ScRuSn5 (P4/mmm)

This crystal was built from ScRuAl5 (P4/mmm) by replacing Al by Sn.

We optimised the atoms and lattice with plane-wave r2SCAN in our DFT code, keeping the symmetry. For comparison we relaxed it with the hybrid HSE06 (our DFT code) and PBEsol (our DFT code).

Computing times, on virtual CPUs of a shared AMD EPYC server
Method | k-points | One run
r2SCAN (our DFT code) | 9×9×6 | 56 s on 1 CPU
r2SCAN (VASP) | 9×9×6 | not given
PBEsol (our DFT code) | 9×9×6 | 36 s on 1 CPU
LAK (VASP) | 9×9×6 | not given
rMS-RPBEl (VASP) | 9×9×6 | not given
HSE06 (our DFT code) | 7×7×5 | 34 s on 6 CPUs
PBEsol+DMFT (w2dynamics) | 8×8×6 | not given
One run is the wall time to compute the 7-atom cell from scratch, at fixed geometry with those k-points, plus any analysis of its bands, orbitals and charges, which differs between methods. DMFT's k-points and times are for primitive cells, which can have fewer atoms, and one run covers its bands and all the iterations of its loop.

A machine-learned potential finds that this structure, once disturbed, distorts and gains at least 16 meV per atom. r2SCAN: This metal's shear constants change too much with the k-mesh or smearing to give. HSE06 tends to make a metal's bands too wide and its moments too large, so a GGA is often nearer to measurement. The density of states is a broadened average over interpolated bands, and can be 20% or more from the value at the Fermi level itself.

The crystal is tetragonal (P4/mmm). Its primitive cell in POSCAR format:
ScRuSn5
1.0
4.6348 0 0
0 4.6348 0
0 0 7.439
Sn Sc Ru
5 1 1
Direct
0.5 0.5 0
0 0.5 0.2968
0 0.5 0.7032
0.5 0 0.2968
0.5 0 0.7032
0 0 0
0 0 0.5

Formation energy (eV/atom): r2SCAN gives −0.134, HSE06 gives −0.182, PBEsol gives −0.236
Volume per atom (Å³): r2SCAN gives 22.83, HSE06 gives 22.62, PBEsol gives 22.37
Bulk modulus (GPa): r2SCAN gives 83, HSE06 gives 85, PBEsol gives 84
Density of states at E_F (states/eV per atom): r2SCAN gives 0.48, HSE06 gives 0.41, PBEsol gives 0.52
Shear modulus (GPa): HSE06 gives 26, PBEsol gives 25
Debye temperature from elasticity (K): HSE06 gives 217, PBEsol gives 214

It has no band gap in r2SCAN, and the states at the Fermi level are mainly Sn p, Ru d and Sc d. It has none in HSE06 either. Local-orbital vdW-DF2 in the program SIESTA disagrees on the volume per atom, giving 26.84 Å³. The machine-learned potential PET-OMat-S disagrees on the Debye temperature from elasticity, giving 132 K. Dynamical mean-field theory (PBEsol+DMFT in w2dynamics; U = 4.7 eV and J = 0.62 eV on Ru d) describes the paramagnet at 600 K. Such results depend on U and J. The paramagnet is a Fermi liquid. It has a mass enhancement of 1.1 and no large unscreened d moment.

At 0 K, PBEsol finds a vibration that is very soft or unstable.